Relaxed structures: Pd3Ni5Si8

Biaxial strain was applied to Pd3Ni5Si8 in the (010) plane. Positive strain is tensile. Indices refer to the conventional cell of the ordered crystal (Pm). The atoms and the rest of the lattice relaxed, so that the only stress is the imposed one.

Pd3Ni5Si8 (Pm), -3% biaxial strain in the (010) plane, relaxed in PBE (VASP):
{"group": "Pm", "cell": {"a": 7.676, "b": 3.547, "c": 7.705, "beta": 95.17}, "sites": [["Ni", "1a", 0.1037, 0, 0.9074], ["Ni", "1a", 0.4026, 0, 0.097], ["Ni", "1a", 0.9172, 0, 0.6018], ["Ni", "1b", 0.0916, 0.5, 0.4078], ["Ni", "1b", 0.3951, 0.5, 0.5888], ["Pd", "1a", 0.5954, 0, 0.4123], ["Pd", "1b", 0.5837, 0.5, 0.8974], ["Pd", "1b", 0.9071, 0.5, 0.0924], ["Si", "1a", 0.2828, 0, 0.3851], ["Si", "1a", 0.3686, 0, 0.787], ["Si", "1a", 0.8047, 0, 0.8702], ["Si", "1a", 0.8967, 0, 0.3076], ["Si", "1b", 0.1166, 0.5, 0.7069], ["Si", "1b", 0.216, 0.5, 0.1177], ["Si", "1b", 0.6038, 0.5, 0.2031], ["Si", "1b", 0.7145, 0.5, 0.6176]]}

Pd3Ni5Si8 (Pm), -1.5% biaxial strain in the (010) plane, relaxed in PBE (VASP):
{"group": "Pm", "cell": {"a": 7.795, "b": 3.476, "c": 7.824, "beta": 95.17}, "sites": [["Ni", "1a", 0.1035, 0, 0.9063], ["Ni", "1a", 0.4021, 0, 0.0969], ["Ni", "1a", 0.9159, 0, 0.6011], ["Ni", "1b", 0.0923, 0.5, 0.4078], ["Ni", "1b", 0.3953, 0.5, 0.5904], ["Pd", "1a", 0.5945, 0, 0.4115], ["Pd", "1b", 0.5851, 0.5, 0.8979], ["Pd", "1b", 0.9075, 0.5, 0.0929], ["Si", "1a", 0.2859, 0, 0.3829], ["Si", "1a", 0.3671, 0, 0.7909], ["Si", "1a", 0.8081, 0, 0.868], ["Si", "1a", 0.8936, 0, 0.3104], ["Si", "1b", 0.1185, 0.5, 0.7034], ["Si", "1b", 0.2129, 0.5, 0.1202], ["Si", "1b", 0.607, 0.5, 0.1998], ["Si", "1b", 0.7108, 0.5, 0.6198]]}

Pd3Ni5Si8 (Pm), +1.5% biaxial strain in the (010) plane, relaxed in PBE (VASP):
{"group": "Pm", "cell": {"a": 8.032, "b": 3.323, "c": 8.062, "beta": 95.17}, "sites": [["Ni", "1a", 0.1038, 0, 0.905], ["Ni", "1a", 0.4014, 0, 0.0966], ["Ni", "1a", 0.9135, 0, 0.5996], ["Ni", "1b", 0.093, 0.5, 0.4081], ["Ni", "1b", 0.3957, 0.5, 0.5937], ["Pd", "1a", 0.5933, 0, 0.41], ["Pd", "1b", 0.5881, 0.5, 0.8983], ["Pd", "1b", 0.9075, 0.5, 0.0935], ["Si", "1a", 0.2918, 0, 0.3809], ["Si", "1a", 0.3646, 0, 0.7977], ["Si", "1a", 0.8152, 0, 0.8642], ["Si", "1a", 0.8879, 0, 0.315], ["Si", "1b", 0.1219, 0.5, 0.6977], ["Si", "1b", 0.2064, 0.5, 0.1229], ["Si", "1b", 0.6115, 0.5, 0.1936], ["Si", "1b", 0.7043, 0.5, 0.6232]]}

Pd3Ni5Si8 (Pm), +3% biaxial strain in the (010) plane, relaxed in PBE (VASP):
{"group": "Pm", "cell": {"a": 8.151, "b": 3.24, "c": 8.181, "beta": 95.17}, "sites": [["Ni", "1a", 0.1044, 0, 0.9041], ["Ni", "1a", 0.4013, 0, 0.0968], ["Ni", "1a", 0.9125, 0, 0.5989], ["Ni", "1b", 0.093, 0.5, 0.4081], ["Ni", "1b", 0.3954, 0.5, 0.5953], ["Pd", "1a", 0.5926, 0, 0.4093], ["Pd", "1b", 0.5895, 0.5, 0.8984], ["Pd", "1b", 0.9078, 0.5, 0.0938], ["Si", "1a", 0.2943, 0, 0.3797], ["Si", "1a", 0.3639, 0, 0.8011], ["Si", "1a", 0.8184, 0, 0.8623], ["Si", "1a", 0.885, 0, 0.317], ["Si", "1b", 0.1231, 0.5, 0.6949], ["Si", "1b", 0.2038, 0.5, 0.1246], ["Si", "1b", 0.6137, 0.5, 0.1907], ["Si", "1b", 0.7015, 0.5, 0.6248]]}

Pd3Ni5Si8 (Pm), +3% biaxial strain in the (010) plane, other dimensions held, relaxed in PBE (VASP):
{"group": "Pm", "cell": {"a": 8.151, "b": 3.41, "c": 8.181, "beta": 95.17}, "sites": [["Ni", "1a", 0.1032, 0, 0.9017], ["Ni", "1a", 0.3986, 0, 0.096], ["Ni", "1a", 0.9109, 0, 0.6006], ["Ni", "1b", 0.0959, 0.5, 0.4084], ["Ni", "1b", 0.3955, 0.5, 0.5955], ["Pd", "1a", 0.5939, 0, 0.4075], ["Pd", "1b", 0.5898, 0.5, 0.8983], ["Pd", "1b", 0.908, 0.5, 0.0961], ["Si", "1a", 0.293, 0, 0.3823], ["Si", "1a", 0.3658, 0, 0.798], ["Si", "1a", 0.8148, 0, 0.8664], ["Si", "1a", 0.8915, 0, 0.3161], ["Si", "1b", 0.1213, 0.5, 0.6971], ["Si", "1b", 0.2059, 0.5, 0.1209], ["Si", "1b", 0.6087, 0.5, 0.193], ["Si", "1b", 0.7031, 0.5, 0.622]]}
